Tetragonal LiAu2As2 from first principles

LiAu2As2 was built from LiAu2P2 (I4/mmm; itself made from LiCu2P2 by substitution) by replacing P by As.

Structure relaxed by PBE in the program Quantum ESPRESSO. Relaxed separately: the machine-learned potential PET-OMAD-S and r2SCAN (our DFT code).

Computing times, on virtual CPUs of a shared Intel Xeon (Granite Rapids) server
Method | k-points | One run
PBE (Quantum ESPRESSO) | 10×10×10 | 1.8 min on 2 CPUs
r2SCAN (our DFT code) | 10×10×10 | not given
PET-OMAD-S | n/a | under 1 s on 1 CPU
One run is the wall time to compute the 5-atom cell from scratch, at fixed geometry with those k-points, plus any analysis of its bands, orbitals and charges, which differs between methods.

A machine-learned potential finds that this structure, once disturbed, distorts and gains at least 91 meV per atom. The density of states is a broadened average over interpolated bands, and can be 20% or more from the value at the Fermi level itself.

data_LiAu2As2
_symmetry_space_group_name_H-M 'I4/mmm'
_symmetry_Int_Tables_number 139
_cell_length_a 4.441
_cell_length_b 4.441
_cell_length_c 10.823
_cell_angle_alpha 90
_cell_angle_beta 90
_cell_angle_gamma 90
loop_
_atom_site_label
_atom_site_fract_x
_atom_site_fract_y
_atom_site_fract_z
Li1 0 0 0
As1 0 0 0.3869
Au1 0 0.5 0.25

Method | Formation energy (eV/atom) | Volume per atom (Å³) | Density of states at E_F (states/eV per atom)
PBE | −0.080 | 21.34 | 0.24
PET-OMAD-S | −0.049 | 20.39 | n/a
r2SCAN | −0.083 | 20.69 | 0.21

It has no band gap in PBE.

At 0 K, PET-OMAD-S finds it unstable, with imaginary vibration at the zone centre (down to 58i cm⁻¹).